Relaxed structures: ZnInAsSe

In ZnInAsSe, every In atom was replaced by Sc, Tl or Bi. Each began in the structure of ZnInAsSe, and the atoms and the lattice relaxed within its symmetry.

ZnInAsSe (R3m), relaxed in optB88-vdW (VASP):
{"group": "R3m", "cell": {"a": 4.237, "c": 20.589}, "sites": [["As", "3a", 0, 0, 0.8807], ["In", "3a", 0, 0, 0.5029], ["Se", "3a", 0, 0, 0.3721], ["Zn", "3a", 0, 0, 0]]}

ZnInAsSe (R3m), relaxed in LAK (VASP):
{"group": "R3m", "cell": {"a": 4.255, "c": 20.713}, "sites": [["As", "3a", 0, 0, 0.8804], ["In", "3a", 0, 0, 0.5032], ["Se", "3a", 0, 0, 0.3729], ["Zn", "3a", 0, 0, 0.9993]]}

ZnScAsSe (R3m), relaxed in PBEsol (our DFT code):
{"group": "R3m", "cell": {"a": 4.096, "c": 20.667}, "sites": [["As", "3a", 0, 0, 0.8826], ["Sc", "3a", 0, 0, 0.5003], ["Se", "3a", 0, 0, 0.3736], ["Zn", "3a", 0, 0, 0.9993]]}

ZnScAsSe (R3m), relaxed in optB88-vdW (VASP):
{"group": "R3m", "cell": {"a": 4.167, "c": 20.819}, "sites": [["As", "3a", 0, 0, 0.8813], ["Sc", "3a", 0, 0, 0.5011], ["Se", "3a", 0, 0, 0.3746], ["Zn", "3a", 0, 0, 0.9988]]}

ZnScAsSe (R3m), relaxed in LAK (VASP):
{"group": "R3m", "cell": {"a": 4.215, "c": 20.876}, "sites": [["As", "3a", 0, 0, 0.1189], ["Sc", "3a", 0, 0, 0.4985], ["Se", "3a", 0, 0, 0.6257], ["Zn", "3a", 0, 0, 0.0011]]}

ZnScAsSe (R3m), relaxed in HSE06 (our DFT code):
{"group": "R3m", "cell": {"a": 4.169, "c": 20.715}, "sites": [["As", "3a", 0, 0, 0.1188], ["Sc", "3a", 0, 0, 0.4987], ["Se", "3a", 0, 0, 0.6258], ["Zn", "3a", 0, 0, 0.001]]}

ZnTlAsSe (R3m), relaxed in optB88-vdW (VASP):
{"group": "R3m", "cell": {"a": 4.302, "c": 20.874}, "sites": [["As", "3a", 0, 0, 0.8824], ["Se", "3a", 0, 0, 0.3694], ["Tl", "3a", 0, 0, 0.5031], ["Zn", "3a", 0, 0, 0.0009]]}

ZnTlAsSe (R3m), relaxed in LAK (VASP):
{"group": "R3m", "cell": {"a": 4.323, "c": 20.989}, "sites": [["As", "3a", 0, 0, 0.8817], ["Se", "3a", 0, 0, 0.3694], ["Tl", "3a", 0, 0, 0.5041], ["Zn", "3a", 0, 0, 0.0006]]}

ZnBiAsSe (R3m), unstable to distortion according to a learned potential, relaxed in PBEsol (our DFT code):
{"group": "R3m", "cell": {"a": 4.014, "c": 24.661}, "sites": [["As", "3a", 0, 0, 0.8959], ["Bi", "3a", 0, 0, 0.5017], ["Se", "3a", 0, 0, 0.3595], ["Zn", "3a", 0, 0, 0.9987]]}

ZnBiAsSe (R3m), unstable to distortion according to a learned potential, relaxed in optB88-vdW (VASP):
{"group": "R3m", "cell": {"a": 4.078, "c": 24.95}, "sites": [["As", "3a", 0, 0, 0.8952], ["Bi", "3a", 0, 0, 0.5012], ["Se", "3a", 0, 0, 0.3603], ["Zn", "3a", 0, 0, 0.9992]]}

ZnBiAsSe (R3m), unstable to distortion according to a learned potential, relaxed in LAK (VASP):
{"group": "R3m", "cell": {"a": 4.112, "c": 25.47}, "sites": [["As", "3a", 0, 0, 0.1047], ["Bi", "3a", 0, 0, 0.4968], ["Se", "3a", 0, 0, 0.6418], ["Zn", "3a", 0, 0, 0.0009]]}

ZnBiAsSe (R3m), unstable to distortion according to a learned potential, relaxed in HSE06 (our DFT code):
{"group": "R3m", "cell": {"a": 4.039, "c": 25.557}, "sites": [["As", "3a", 0, 0, 0.1048], ["Bi", "3a", 0, 0, 0.4961], ["Se", "3a", 0, 0, 0.6423], ["Zn", "3a", 0, 0, 0.0011]]}

ZnBiAsSe (R3m), held on the lattice of ZnInAsSe, relaxed in r2SCAN (our DFT code):
{"group": "R3m", "cell": {"a": 4.192, "c": 20.37}, "sites": [["As", "3a", 0, 0, 0.1051], ["Bi", "3a", 0, 0, 0.5017], ["Se", "3a", 0, 0, 0.6507], ["Zn", "3a", 0, 0, 0.9867]]}

ZnBiAsSe (R3m), held on the lattice of ZnInAsSe, relaxed in PBEsol (our DFT code):
{"group": "R3m", "cell": {"a": 4.171, "c": 20.276}, "sites": [["As", "3a", 0, 0, 0.8965], ["Bi", "3a", 0, 0, 0.4971], ["Se", "3a", 0, 0, 0.3438], ["Zn", "3a", 0, 0, 0.0184]]}

ZnBiAsSe (R3m), held on the lattice of ZnInAsSe, relaxed in optB88-vdW (VASP):
{"group": "R3m", "cell": {"a": 4.237, "c": 20.591}, "sites": [["As", "3a", 0, 0, 0.8954], ["Bi", "3a", 0, 0, 0.4974], ["Se", "3a", 0, 0, 0.3466], ["Zn", "3a", 0, 0, 0.0163]]}

ZnBiAsSe (R3m), held on the lattice of ZnInAsSe, relaxed in LAK (VASP):
{"group": "R3m", "cell": {"a": 4.256, "c": 20.711}, "sites": [["As", "3a", 0, 0, 0.8938], ["Bi", "3a", 0, 0, 0.499], ["Se", "3a", 0, 0, 0.3526], ["Zn", "3a", 0, 0, 0.0105]]}

ZnBiAsSe (R3m), held on the lattice of ZnInAsSe, relaxed in HSE06 (our DFT code):
{"group": "R3m", "cell": {"a": 4.205, "c": 20.431}, "sites": [["As", "3a", 0, 0, 0.8947], ["Bi", "3a", 0, 0, 0.4987], ["Se", "3a", 0, 0, 0.3483], ["Zn", "3a", 0, 0, 0.0141]]}
